Relaxed structures: LaAgCu

Films of LaAgCu were cut with (001), (100) or (110) faces. Each has the bulk's composition, and bare surfaces. Indices refer to the conventional cell of the ordered crystal (C2/m). The in-plane lattice was held at the bulk's, and all atoms relaxed.

LaAgCu (C2/m), relaxed in PBEsol:
{"group": "C2/m", "cell": {"a": 10.093, "b": 4.347, "c": 7.155, "beta": 126.37}, "sites": [["Ag", "4i", 0.1803, 0.5, 0.093], ["Cu", "4i", 0.1417, 0.5, 0.6813], ["La", "4i", 0.0572, 0, 0.2998]]}

The (001) surface of LaAgCu (C2/m), 11.5 Å film, relaxed in r2SCAN:
12
Lattice="4.3114 0 0 -2.1557 5.1364 0 0 0 23.4494" pbc="T T F"
Ag 0 3.803 6.601
La 0 0.83 7.556
Cu 2.156 2.925 7.755
Cu 2.156 1.502 9.773
La 0 3.674 9.977
Ag 0 0.709 11.183
Ag 2.156 2.791 12.266
La 0 4.963 13.473
Cu 0 1.998 13.677
Cu 0 0.575 15.695
La 2.156 2.67 15.893
Ag 0 4.834 16.848

The (001) surface of LaAgCu (C2/m), 11.5 Å film, relaxed in PBEsol:
12
Lattice="4.3468 0 0 -2.1734 5.0462 0 0 0 23.4494" pbc="T T F"
Ag 0 3.76 6.774
La 0 0.809 7.711
Cu 2.173 2.865 7.856
Cu 2.173 1.468 9.865
La 0 3.596 10.027
Ag 0 0.657 11.184
Ag 2.173 2.782 12.265
La 0 4.889 13.422
Cu 0 1.971 13.584
Cu 0 0.574 15.593
La 2.173 2.629 15.739
Ag 0 4.725 16.676

The (100) surface of LaAgCu (C2/m), 8.1 Å film, relaxed in r2SCAN:
12
Lattice="7.3646 0 0 0 4.3114 0 0 0 20.197" pbc="T T F"
La 5.437 0 6.568
Cu 3.344 2.156 7.21
Ag 0.47 2.156 7.547
Ag 2.361 0 8.205
Cu 7.063 0 8.911
La 4.897 2.156 9.596
La 1.264 2.156 10.601
Cu 6.462 0 11.286
Ag 3.8 0 11.992
Ag 5.691 2.156 12.65
Cu 2.817 2.156 12.987
La 0.725 0 13.629

The (100) surface of LaAgCu (C2/m), 8.1 Å film, relaxed in PBEsol:
12
Lattice="7.1547 0 0 0 4.3468 0 0 0 20.197" pbc="T T F"
La 5.301 0 6.629
Cu 3.242 2.173 7.228
Ag 0.472 2.173 7.607
Ag 2.342 0 8.257
Cu 6.894 0 8.933
La 4.757 2.173 9.593
La 1.228 2.173 10.604
Cu 6.246 0 11.264
Ag 3.644 0 11.94
Ag 5.514 2.173 12.59
Cu 2.743 2.173 12.969
La 0.685 0 13.568

The (110) surface of LaAgCu (C2/m), 7.7 Å film, relaxed in r2SCAN:
12
Lattice="5.5701 0.016 0 -1.6025 6.1888 0 0 0 20.2277" pbc="T T F"
La 3.161 4.314 6.768
Ag 3.21 0.887 7.606
Cu 0.415 4.596 7.769
Cu 1.706 2.727 8.737
Ag 0.454 0.284 8.79
La 4.444 2.976 9.91
La 1.613 5.541 10.318
Ag 1.636 2.027 11.438
Cu -1.219 5.774 11.491
Cu 0.072 3.905 12.459
Ag 4.45 1.441 12.622
La 2.897 4.202 13.46

The (110) surface of LaAgCu (C2/m), 7.7 Å film, relaxed in PBEsol:
12
Lattice="5.4944 0.0001 0 -1.5978 6.0004 0 0 0 20.2277" pbc="T T F"
La 3.107 4.056 6.783
Ag 3.205 0.798 7.591
Cu 0.401 4.369 7.768
Ag 0.417 0.222 8.72
Cu 1.69 2.564 8.808
La 4.389 2.86 9.94
La 1.563 5.374 10.287
Cu -1.232 5.67 11.419
Ag 1.638 2.011 11.508
Cu 0.057 3.865 12.46
Ag 4.345 1.436 12.636
La 2.845 4.179 13.445
